Relaxed structures: Mg6GeO8

In Mg6GeO8, a fraction x of the Mg atoms was replaced by Zn. Every composition used one cell of 15 atoms with 6 of these sites, and the atoms and the lattice relaxed.

Mg6GeO8 (Fm-3m), relaxed in r2SCAN+D3(BJ)-ATM (our DFT code):
{"group": "Fm-3m", "cell": {"a": 8.361}, "sites": [["Ge", "4a", 0, 0, 0], ["Mg", "24d", 0, 0.25, 0.25], ["O", "8c", 0.25, 0.25, 0.25], ["O", "24e", 0, 0, 0.2279]]}

Mg4Zn2GeO8 (I4/mmm), relaxed in PBEsol (our DFT code):
{"group": "I4/mmm", "cell": {"a": 5.971, "c": 8.431}, "sites": [["Ge", "2a", 0, 0, 0], ["Mg", "8f", 0.25, 0.25, 0.25], ["O", "4d", 0, 0.5, 0.25], ["O", "4e", 0, 0, 0.2276], ["O", "8h", 0.2266, 0.2266, 0], ["Zn", "4c", 0, 0.5, 0]]}

Mg4Zn2GeO8 (I4/mmm), relaxed in r2SCAN+D3(BJ)-ATM (our DFT code):
{"group": "I4/mmm", "cell": {"a": 5.947, "c": 8.392}, "sites": [["Ge", "2a", 0, 0, 0], ["Mg", "8f", 0.25, 0.25, 0.25], ["O", "4d", 0, 0.5, 0.25], ["O", "4e", 0, 0, 0.2275], ["O", "8h", 0.2263, 0.2263, 0], ["Zn", "4c", 0, 0.5, 0]]}

Mg4Zn2GeO8 (I4/mmm), relaxed in LDA (CP2K):
{"group": "I4/mmm", "cell": {"a": 5.939, "c": 8.393}, "sites": [["Ge", "2a", 0, 0, 0], ["Mg", "8f", 0.25, 0.25, 0.25], ["O", "4d", 0, 0.5, 0.25], ["O", "4e", 0, 0, 0.2259], ["O", "8h", 0.2252, 0.2252, 0], ["Zn", "4c", 0, 0.5, 0]]}

Mg3Zn3GeO8 (C2/m), relaxed in PBEsol (our DFT code):
{"group": "C2/m", "cell": {"a": 8.448, "b": 8.463, "c": 5.974, "beta": 134.98}, "sites": [["Ge", "2a", 0, 0, 0], ["Mg", "2d", 0, 0.5, 0.5], ["Mg", "4e", 0.25, 0.25, 0], ["O", "4g", 0, 0.2263, 0], ["O", "4h", 0, 0.2528, 0.5], ["O", "4i", 0.2271, 0, 0.4527], ["O", "4i", 0.2286, 0, 0.0034], ["Zn", "2c", 0, 0, 0.5], ["Zn", "4f", 0.25, 0.25, 0.5]]}

Mg3Zn3GeO8 (C2/m), relaxed in r2SCAN+D3(BJ)-ATM (our DFT code):
{"group": "C2/m", "cell": {"a": 8.414, "b": 8.429, "c": 5.949, "beta": 134.93}, "sites": [["Ge", "2a", 0, 0, 0], ["Mg", "2c", 0, 0, 0.5], ["Mg", "4e", 0.25, 0.25, 0], ["O", "4g", 0, 0.226, 0], ["O", "4h", 0, 0.2472, 0.5], ["O", "4i", 0.2246, 0, 0.4516], ["O", "4i", 0.2249, 0, 0.9964], ["Zn", "2d", 0, 0.5, 0.5], ["Zn", "4f", 0.25, 0.25, 0.5]]}

Mg3Zn3GeO8 (C2/m), relaxed in LDA (CP2K):
{"group": "C2/m", "cell": {"a": 8.399, "b": 8.412, "c": 5.934, "beta": 134.94}, "sites": [["Ge", "2a", 0, 0, 0], ["Mg", "2d", 0, 0.5, 0.5], ["Mg", "4e", 0.25, 0.25, 0], ["O", "4g", 0, 0.225, 0], ["O", "4h", 0, 0.2527, 0.5], ["O", "4i", 0.2251, 0, 0.4502], ["O", "4i", 0.2267, 0, 0.0026], ["Zn", "2c", 0, 0, 0.5], ["Zn", "4f", 0.25, 0.25, 0.5]]}

MgZn5GeO8 (Immm), relaxed in r2SCAN (our DFT code):
{"group": "Immm", "cell": {"a": 5.992, "b": 5.997, "c": 8.479}, "sites": [["Ge", "2a", 0, 0, 0], ["Mg", "2b", 0, 0.5, 0.5], ["O", "4i", 0, 0, 0.2247], ["O", "4j", 0, 0.5, 0.2523], ["O", "8n", 0.2264, 0.2237, 0], ["Zn", "2d", 0, 0.5, 0], ["Zn", "8k", 0.25, 0.25, 0.25]]}

MgZn5GeO8 (Immm), relaxed in r2SCAN+D3(BJ)-ATM (our DFT code):
{"group": "Immm", "cell": {"a": 5.977, "b": 5.983, "c": 8.458}, "sites": [["Ge", "2a", 0, 0, 0], ["Mg", "2b", 0, 0.5, 0.5], ["O", "4i", 0, 0, 0.225], ["O", "4j", 0, 0.5, 0.2524], ["O", "8n", 0.2268, 0.224, 0], ["Zn", "2d", 0, 0.5, 0], ["Zn", "8k", 0.25, 0.25, 0.25]]}

MgZn5GeO8 (Immm), relaxed in LDA (CP2K):
{"group": "Immm", "cell": {"a": 5.943, "b": 5.961, "c": 8.415}, "sites": [["Ge", "2a", 0, 0, 0], ["Mg", "2d", 0, 0.5, 0], ["O", "4i", 0, 0, 0.2247], ["O", "4j", 0, 0.5, 0.2483], ["O", "8n", 0.2242, 0.2252, 0], ["Zn", "2b", 0, 0.5, 0.5], ["Zn", "8k", 0.25, 0.25, 0.25]]}

Zn6GeO8 (Fm-3m), relaxed in r2SCAN (our DFT code):
{"group": "Fm-3m", "cell": {"a": 8.494}, "sites": [["Ge", "4a", 0, 0, 0], ["O", "8c", 0.25, 0.25, 0.25], ["O", "24e", 0, 0, 0.2245], ["Zn", "24d", 0, 0.25, 0.25]]}

Zn6GeO8 (Fm-3m), relaxed in r2SCAN+D3(BJ)-ATM (our DFT code):
{"group": "Fm-3m", "cell": {"a": 8.474}, "sites": [["Ge", "4a", 0, 0, 0], ["O", "8c", 0.25, 0.25, 0.25], ["O", "24e", 0, 0, 0.2249], ["Zn", "24d", 0, 0.25, 0.25]]}

Zn6GeO8 (Fm-3m), relaxed in LDA (CP2K):
{"group": "Fm-3m", "cell": {"a": 8.42}, "sites": [["Ge", "4a", 0, 0, 0], ["O", "8c", 0.25, 0.25, 0.25], ["O", "24e", 0, 0, 0.2246], ["Zn", "24d", 0, 0.25, 0.25]]}
